In4AsPSb2 (Pc)

In4AsPSb2 was modelled from In2AsSb (R3m) by making a 2 + 2 superlattice of As and P (11-20) planes ({110} on the underlying cubic axes).

VASP relaxed the cell in r2SCAN, with PBE PAW potentials (P, As, In_d, Sb), a 450 eV cutoff, Gaussian smearing of 0.1 eV. A copy was also relaxed with PBEsol (VASP) and the machine-learned potential SevenNet-0.

Computing times, on virtual CPUs of a shared Intel Xeon server
Method | k-points | One run
r2SCAN (VASP) | 4×4×3 | not given
r2SCAN (GPAW) | 4×4×3 | 27 min on 8 CPUs
PBEsol (VASP) | 4×4×3 | not given
revTPSS (VASP) | 4×4×3 | not given
SevenNet-0 | n/a | under 1 s on 1 CPU
One run is the wall time to compute the 16-atom cell from scratch, at fixed geometry with those k-points, plus any analysis of its bands, orbitals and charges, which differs between methods.

The formation energy's elemental references include orthorhombic P. A review of the runs doubts the band gap from r2SCAN (VASP), as a threshold in the analysis may have set a very small gap to zero, or decided whether a gap counts as direct.

Property | r2SCAN | PBEsol | SevenNet-0
Formation energy (eV/atom) | −0.266 | −0.096 | −0.141
Volume per atom (Å³) | 31.08 | 30.62 | 32.17
Bulk modulus (GPa) | n/a | n/a | 38

It has no band gap in r2SCAN.

At 0 K, SevenNet-0 finds no imaginary vibration at the zone centre.

The crystal is monoclinic (Pc). Its primitive cell in extended XYZ format, in Å:
16
Lattice="2.5538 -7.2496 0 -7.7096 -0.0103 0 0 0 -8.8918" pbc="T T T"
P -2.578 -6.348 -8.874
P -3.855 -2.723 -6.687
As -2.574 -6.348 -4.46
As -3.851 -2.723 -2.208
In -4.994 -7.206 -8.886
In -5.063 -7.222 -4.448
In -6.34 -3.597 -2.221
In -6.271 -3.582 -6.674
In -2.689 -3.705 -8.842
In -2.703 -3.638 -4.5
In -3.98 -0.014 -2.169
In -3.966 -0.08 -6.719
Sb -0.024 -2.722 -8.877
Sb -0.022 -2.73 -4.464
Sb 1.255 -6.355 -2.205
Sb 1.252 -6.346 -6.684